Magnetic moments of Fe8Pt4Sn4Si (I4/m)

The starting structure is that of Pt12Si5 (I4/m), with the Pt on one of its sites replaced by Fe, and the Si on one of its sites replaced by Sn.

Method
VASP relaxed the atoms and the lattice in PBE, with PBE PAW potentials (Si, Fe_pv, Sn_d, Pt), a 520 eV cutoff, Gaussian smearing of 0.1 eV and 5×5×5 k-points along the computed cell's own vectors. The spins are collinear and spin–orbit coupling is left out, so no moment has an orbital part. An atom's moment is the part within a sphere round it, so the atoms' moments needn't add up to the cell's. In a test, such moments on V to Ni lay typically 0.2 to 0.4 μB from measured ordered moments. In a test, a search of spin orders like the one below ended with antiparallel spins for three in four known antiferromagnets, and with parallel ones for seven in eight ferromagnets.

Computing times, on virtual CPUs of a shared Intel Xeon server
Method | k-points | Work | Runs | Total CPU time
PBE (VASP) | 5×5×5 | 1 cell of 17 atoms, relaxed | 4 | 3.6 h
A total includes any relaxation, mostly from another method's geometry, and further runs for band edges, spin states, other properties or references, whose cells and meshes can differ.

A machine-learned potential finds that the relaxed structure, once disturbed, distorts and gains about 49 meV per atom or more. The PBE formation energy is against the pure elements, each relaxed by the same method, and has no fitted corrections. In a test on known compounds, such values lay typically 0.05 eV per atom from measured enthalpies, and over 0.18 in one case of ten. It doesn't show whether the crystal is stable against other compounds.

Structure
The crystal is tetragonal (I4/m). Its 17-atom cell in POSCAR format:
Fe8Pt4Sn4Si
1.0
-4.845 4.845 2.7776
4.845 -4.845 2.7776
4.845 4.845 -2.7776
Si Fe Sn Pt
1 8 4 4
Direct
0 0 0
0.438 0.1889 0.0781
0.1108 0.3599 0.9219
0.3599 0.438 0.2491
0.8111 0.8892 0.2491
0.562 0.8111 0.9219
0.8892 0.6401 0.0781
0.6401 0.562 0.7509
0.1889 0.1108 0.7509
0.1596 0.3996 0.5592
0.6004 0.1596 0.7599
0.3996 0.8404 0.2401
0.8404 0.6004 0.4408
0.3121 0.111 0.4231
0.889 0.3121 0.201
0.111 0.6879 0.799
0.6879 0.889 0.5769

Spin moments in μB, in the same order of atoms:
PBE: −0.11 2.42 2.42 2.42 2.42 2.42 2.42 2.42 2.42 −0.09 −0.09 −0.09 −0.09 0.03 0.03 0.03 0.03

Results
Net spin moment of the 17-atom cell: PBE gives 18.90 μB
Formation energy: PBE gives −0.116 eV/atom
Volume: PBE gives 15.34 Å³ per atom

In PBE the state given has parallel spins, and no gap or one of under 0.1 eV. Its spins started with sizes of 3 μB on Fe. The crystal was first relaxed from a start with parallel spins, and two other patterns of signs were then tried at that geometry. The first state is the one given. The nearest other had antiparallel spins that don't cancel, with a net moment of 14.48 μB for this cell, and lay 65 meV per atom of Fe above it. An order that wasn't tried may lie lower. The relaxation kept the symmetry of the atoms and their starting spins. Any distortions of under 0.02 Å were then averaged out.